Relaxed structures: AgSO4

Films of AgSO4 with (100) faces were cut to different thicknesses. Each has the bulk's composition, and bare surfaces. Indices refer to the conventional cell of the ordered crystal (I-4). The in-plane lattice was held at the bulk's, and all atoms relaxed.

AgSO4 (I-4), relaxed in PBEsol (our DFT code):
{"group": "I-4", "cell": {"a": 5.87, "c": 4.855}, "sites": [["Ag", "2a", 0, 0, 0], ["O", "8g", 0.133, 0.3371, 0.9227], ["S", "2d", 0, 0.5, 0.75]]}

AgSO4 (I-4), relaxed in LDA (CP2K):
{"group": "I-4", "cell": {"a": 5.879, "c": 4.439}, "sites": [["Ag", "2a", 0, 0, 0], ["O", "8g", 0.1314, 0.663, 0.0609], ["S", "2c", 0, 0.5, 0.25]]}

The (100) surface of AgSO4 (I-4), 5.9 Å film, relaxed in r2SCAN (our DFT code):
12
Lattice="5.8922 0 0 0 4.6829 0 0 0 17.8463" pbc="T T F"
O 0.947 3.721 6.53
O 4.629 2.747 6.834
S 5.763 3.414 7.498
Ag 2.643 2.846 7.81
O 5.224 4.616 8.185
O 0.555 2.559 8.533
O 2.391 0.217 9.314
O 3.615 2.275 9.661
Ag 0.303 0.504 10.036
S 3.075 1.072 10.348
O 4.209 0.406 11.012
O 1.999 1.38 11.317

The (100) surface of AgSO4 (I-4), 5.9 Å film, relaxed in PBEsol (our DFT code):
12
Lattice="5.8695 0 0 0 4.8553 0 0 0 17.8463" pbc="T T F"
O 0.946 3.679 6.533
O 4.539 2.881 6.917
S 5.718 3.535 7.532
Ag 2.576 2.962 7.906
O 5.264 4.839 8.108
O 0.488 2.737 8.654
O 2.446 0.31 9.193
O 3.54 2.412 9.739
Ag 0.358 0.535 9.94
S 3.087 1.107 10.314
O 4.265 0.454 10.929
O 1.989 1.252 11.313

The (100) surface of AgSO4 (I-4), 5.9 Å film, relaxed in LDA (CP2K):
12
Lattice="5.8788 0 0 0 4.4391 0 0 0 17.8463" pbc="T T F"
O 0.949 3.624 6.557
O 4.624 2.569 6.813
S 5.753 3.229 7.506
Ag 2.659 2.741 7.775
O 5.165 4.368 8.268
O 0.611 2.336 8.484
O 2.328 0.117 9.363
O 3.654 2.148 9.578
Ag 0.281 0.521 10.071
S 3.065 1.009 10.341
O 4.194 0.349 11.034
O 1.99 1.404 11.289

The (100) surface of AgSO4 (I-4), 8.8 Å film, relaxed in r2SCAN (our DFT code):
18
Lattice="5.8922 0 0 0 4.6829 0 0 0 20.7809" pbc="T T F"
O 0.955 3.986 6.627
O 4.658 2.94 6.765
S 5.798 3.482 7.53
Ag 2.672 2.846 7.737
O 0.579 2.483 8.412
O 5.212 4.552 8.408
O 3.703 1.855 9.434
O 1.986 0.158 9.65
Ag 0 0.019 10.39
S 2.946 1.037 10.39
O 3.906 0.158 11.131
O 2.189 1.855 11.347
O 5.313 2.483 12.369
O 0.68 4.552 12.373
Ag 3.22 2.846 13.044
S 0.095 3.482 13.251
O 1.234 2.94 14.016
O 4.937 3.986 14.154

The (100) surface of AgSO4 (I-4), 8.8 Å film, relaxed in PBEsol (our DFT code):
18
Lattice="5.8695 0 0 0 4.8553 0 0 0 20.7809" pbc="T T F"
O 0.964 4.014 6.63
O 4.587 3.082 6.832
S 5.759 3.61 7.575
Ag 2.62 2.94 7.803
O 5.236 4.76 8.401
O 0.54 2.623 8.503
O 3.677 1.894 9.409
O 1.962 0.189 9.662
Ag 0 0.043 10.39
S 2.935 1.074 10.39
O 3.908 0.189 11.119
O 2.193 1.894 11.372
O 5.329 2.623 12.278
O 0.633 4.76 12.38
Ag 3.25 2.94 12.978
S 0.11 3.61 13.206
O 1.283 3.082 13.948
O 4.905 4.014 14.151

The (100) surface of AgSO4 (I-4), 8.8 Å film, relaxed in LDA (CP2K):
18
Lattice="5.8788 0 0 0 4.4391 0 0 0 20.7809" pbc="T T F"
O 0.945 3.798 6.637
O 4.618 2.736 6.782
S 5.768 3.282 7.541
Ag 2.652 2.742 7.757
O 0.597 2.285 8.414
O 5.172 4.338 8.434
O 3.704 1.824 9.431
O 1.975 0.125 9.644
Ag 0 0.02 10.39
S 2.939 1.004 10.39
O 3.904 0.125 11.137
O 2.175 1.824 11.35
O 0.707 4.338 12.347
O 5.282 2.285 12.367
Ag 3.227 2.742 13.024
S 0.111 3.282 13.24
O 1.261 2.736 13.999
O 4.934 3.798 14.144

The (100) surface of AgSO4 (I-4), 11.7 Å film, relaxed in r2SCAN (our DFT code):
24
Lattice="5.8922 0 0 0 4.6829 0 0 0 23.7154" pbc="T T F"
O 0.97 3.863 6.576
O 4.643 2.894 6.813
S 5.789 3.491 7.528
Ag 2.649 2.86 7.792
O 5.26 4.646 8.304
O 0.572 2.555 8.488
O 3.713 1.999 9.491
O 2.096 0.199 9.597
Ag 0.07 0.075 10.355
S 2.989 1.086 10.4
O 3.98 0.271 11.141
O 2.137 1.817 11.361
O 0.809 4.159 12.354
O 4.858 2.613 12.574
S 5.849 3.427 13.316
Ag 2.876 2.417 13.361
O 0.85 2.54 14.118
O 5.125 4.34 14.225
O 2.374 0.214 15.227
O 3.578 2.304 15.412
Ag 0.297 0.519 15.923
S 3.05 1.149 16.187
O 4.196 0.552 16.903
O 1.976 1.522 17.139

The (100) surface of AgSO4 (I-4), 11.7 Å film, relaxed in PBEsol (our DFT code):
24
Lattice="5.8695 0 0 0 4.8553 0 0 0 23.7154" pbc="T T F"
O 0.966 3.903 6.591
O 4.557 3.066 6.875
S 5.743 3.627 7.574
Ag 2.583 2.96 7.853
O 5.294 4.845 8.314
O 0.522 2.68 8.559
O 3.666 2.053 9.466
O 2.117 0.176 9.627
Ag 0.107 0.089 10.363
S 2.989 1.119 10.406
O 4.033 0.363 11.15
O 2.112 1.823 11.379
O 0.823 4.251 12.336
O 4.771 2.79 12.566
S 5.815 3.547 13.309
Ag 2.828 2.516 13.352
O 0.817 2.603 14.088
O 5.138 4.481 14.25
O 2.413 0.253 15.156
O 3.511 2.417 15.402
Ag 0.352 0.532 15.862
S 3.061 1.199 16.142
O 4.247 0.639 16.841
O 1.969 1.476 17.124

The (100) surface of AgSO4 (I-4), 11.7 Å film, relaxed in LDA (CP2K):
24
Lattice="5.8788 0 0 0 4.4391 0 0 0 23.7154" pbc="T T F"
O 0.956 3.754 6.604
O 4.613 2.735 6.808
S 5.769 3.31 7.539
Ag 2.648 2.766 7.787
O 5.209 4.415 8.385
O 0.597 2.344 8.454
O 3.707 1.934 9.479
O 2.062 0.145 9.606
Ag 0.065 0.016 10.375
S 2.983 1.027 10.399
O 3.975 0.202 11.141
O 2.138 1.767 11.373
O 0.802 3.987 12.342
O 4.844 2.422 12.575
Ag 2.875 2.235 13.341
S 5.835 3.246 13.317
O 0.877 2.364 14.109
O 5.112 4.154 14.236
O 2.342 0.124 15.261
O 3.609 2.195 15.331
Ag 0.292 0.547 15.928
S 3.049 1.091 16.176
O 4.205 0.516 16.907
O 1.983 1.534 17.112
